Relaxed structures: HfPdSe4

Biaxial strain was applied to HfPdSe4 in the (100) plane. Positive strain is tensile. Indices refer to the conventional cell of the ordered crystal (P2/m). On the hexagonal axes of the simpler crystal in which Pd and Hf aren't told apart, (100) is of the type {0001}. The atoms and the rest of the lattice relaxed, so that the only stress is the imposed one.

HfPdSe4 (P2/m), -3% biaxial strain in the (100) plane, relaxed in rev-vdW-DF2 (VASP):
{"group": "P2/m", "cell": {"a": 5.983, "b": 3.64, "c": 6.125, "beta": 92.42}, "sites": [["Hf", "1a", 0, 0, 0], ["Pd", "1e", 0.5, 0.5, 0], ["Se", "2m", 0.3454, 0, 0.7454], ["Se", "2n", 0.1759, 0.5, 0.2721]]}

HfPdSe4 (P2/m), -1.5% biaxial strain in the (100) plane, relaxed in rev-vdW-DF2 (VASP):
{"group": "P2/m", "cell": {"a": 5.991, "b": 3.697, "c": 6.075, "beta": 91.75}, "sites": [["Hf", "1a", 0, 0, 0], ["Pd", "1f", 0, 0.5, 0.5], ["Se", "2m", 0.2538, 0, 0.6513], ["Se", "2n", 0.2732, 0.5, 0.1735]]}

HfPdSe4 (P2/m), +1.5% biaxial strain in the (100) plane, relaxed in rev-vdW-DF2 (VASP):
{"group": "P2/m", "cell": {"a": 5.778, "b": 3.809, "c": 6.26, "beta": 91.4}, "sites": [["Hf", "1a", 0, 0, 0], ["Pd", "1f", 0, 0.5, 0.5], ["Se", "2m", 0.2511, 0, 0.6496], ["Se", "2n", 0.2737, 0.5, 0.1729]]}

HfPdSe4 (P2/m), +3% biaxial strain in the (100) plane, relaxed in rev-vdW-DF2 (VASP):
{"group": "P2/m", "cell": {"a": 5.677, "b": 3.865, "c": 6.352, "beta": 91.28}, "sites": [["Hf", "1a", 0, 0, 0], ["Pd", "1f", 0, 0.5, 0.5], ["Se", "2m", 0.2495, 0, 0.6492], ["Se", "2n", 0.2739, 0.5, 0.1726]]}

HfPdSe4 (P2/m), +3% biaxial strain in the (100) plane, other dimensions held, relaxed in rev-vdW-DF2 (VASP):
{"group": "P2/m", "cell": {"a": 5.879, "b": 3.865, "c": 6.353, "beta": 91.58}, "sites": [["Hf", "1a", 0, 0, 0], ["Pd", "1f", 0, 0.5, 0.5], ["Se", "2m", 0.2434, 0, 0.6502], ["Se", "2n", 0.2641, 0.5, 0.1756]]}
